Relaxed structures: GeSi3C4

In GeSi3C4, every Ge atom was replaced by Ti, Sn or Ta. Each began in the structure of GeSi3C4, and the atoms and the lattice relaxed within its symmetry.

GeSi3C4 (Cm), unstable to distortion according to a learned potential, relaxed in r2SCAN:
{"group": "Cm", "cell": {"a": 9.236, "b": 2.726, "c": 6.933, "beta": 94.8}, "sites": [["C", "2a", 0.0583, 0.5, 0.2333], ["C", "2a", 0.1265, 0, 0.3272], ["C", "2a", 0.292, 0, 0.3512], ["C", "2a", 0.3911, 0, 0.2001], ["Ge", "2a", 0.3376, 0.5, 0.5733], ["Si", "2a", 0.0929, 0.5, 0.9441], ["Si", "2a", 0.0983, 0, 0.619], ["Si", "2a", 0.3534, 0.5, 0.0019]]}

GeSi3C4 (Cm), unstable to distortion according to a learned potential, relaxed in PBEsol:
{"group": "Cm", "cell": {"a": 9.238, "b": 2.707, "c": 6.885, "beta": 95.03}, "sites": [["C", "2a", 0.0579, 0.5, 0.2351], ["C", "2a", 0.1267, 0, 0.3253], ["C", "2a", 0.2914, 0, 0.3503], ["C", "2a", 0.3915, 0, 0.2009], ["Ge", "2a", 0.3388, 0.5, 0.5775], ["Si", "2a", 0.0918, 0.5, 0.9437], ["Si", "2a", 0.0996, 0, 0.6195], ["Si", "2a", 0.3524, 0.5, 0.9977]]}

TiSi3C4 (Cm), relaxed in PBEsol:
{"group": "Cm", "cell": {"a": 9.338, "b": 2.718, "c": 6.823, "beta": 110.46}, "sites": [["C", "2a", 0.0596, 0.5, 0.2263], ["C", "2a", 0.152, 0, 0.3214], ["C", "2a", 0.32, 0, 0.3519], ["C", "2a", 0.3893, 0, 0.1934], ["Si", "2a", 0.0437, 0.5, 0.9272], ["Si", "2a", 0.1255, 0, 0.6229], ["Si", "2a", 0.3033, 0.5, 0.983], ["Ti", "2a", 0.3566, 0.5, 0.6238]]}

SnSi3C4 (Cm), unstable to distortion according to a learned potential, relaxed in r2SCAN:
{"group": "Cm", "cell": {"a": 9.563, "b": 2.817, "c": 7.019, "beta": 94.52}, "sites": [["C", "2a", 0.0556, 0.5, 0.2296], ["C", "2a", 0.1263, 0, 0.3232], ["C", "2a", 0.2872, 0, 0.3361], ["C", "2a", 0.3905, 0, 0.1937], ["Si", "2a", 0.0972, 0.5, 0.9526], ["Si", "2a", 0.1013, 0, 0.6145], ["Si", "2a", 0.3527, 0.5, 0.0078], ["Sn", "2a", 0.3391, 0.5, 0.5924]]}

SnSi3C4 (Cm), unstable to distortion according to a learned potential, relaxed in PBEsol:
{"group": "Cm", "cell": {"a": 9.543, "b": 2.792, "c": 6.985, "beta": 94.65}, "sites": [["C", "2a", 0.0552, 0.5, 0.2321], ["C", "2a", 0.126, 0, 0.3209], ["C", "2a", 0.2862, 0, 0.3347], ["C", "2a", 0.3913, 0, 0.1955], ["Si", "2a", 0.096, 0.5, 0.951], ["Si", "2a", 0.1024, 0, 0.6172], ["Si", "2a", 0.3526, 0.5, 0.0051], ["Sn", "2a", 0.3402, 0.5, 0.5936]]}

TaSi3C4 (Cm), relaxed in PBEsol:
{"group": "Cm", "cell": {"a": 9.461, "b": 2.735, "c": 6.892, "beta": 106.96}, "sites": [["C", "2a", 0.0514, 0.5, 0.2209], ["C", "2a", 0.1383, 0, 0.308], ["C", "2a", 0.3076, 0, 0.3536], ["C", "2a", 0.3843, 0, 0.1972], ["Si", "2a", 0.0554, 0.5, 0.9355], ["Si", "2a", 0.1297, 0, 0.5944], ["Si", "2a", 0.309, 0.5, 0.994], ["Ta", "2a", 0.3743, 0.5, 0.6464]]}

TaSi3C4 (Cm), held on the lattice of GeSi3C4, relaxed in r2SCAN:
{"group": "Cm", "cell": {"a": 9.237, "b": 2.726, "c": 6.933, "beta": 94.81}, "sites": [["C", "2a", 0.0344, 0.5, 0.2178], ["C", "2a", 0.1065, 0, 0.303], ["C", "2a", 0.2703, 0, 0.3445], ["C", "2a", 0.3685, 0, 0.1929], ["Si", "2a", 0.0695, 0.5, 0.9363], ["Si", "2a", 0.1735, 0, 0.5878], ["Si", "2a", 0.3161, 0.5, 0.0024], ["Ta", "2a", 0.4113, 0.5, 0.6651]]}

TaSi3C4 (Cm), held on the lattice of GeSi3C4, relaxed in PBEsol:
{"group": "Cm", "cell": {"a": 9.238, "b": 2.707, "c": 6.886, "beta": 95.04}, "sites": [["C", "2a", 0.0405, 0.5, 0.2188], ["C", "2a", 0.1124, 0, 0.3033], ["C", "2a", 0.2797, 0, 0.3554], ["C", "2a", 0.3739, 0, 0.1967], ["Si", "2a", 0.0659, 0.5, 0.9291], ["Si", "2a", 0.1619, 0, 0.5906], ["Si", "2a", 0.3168, 0.5, 0.0027], ["Ta", "2a", 0.3988, 0.5, 0.6534]]}
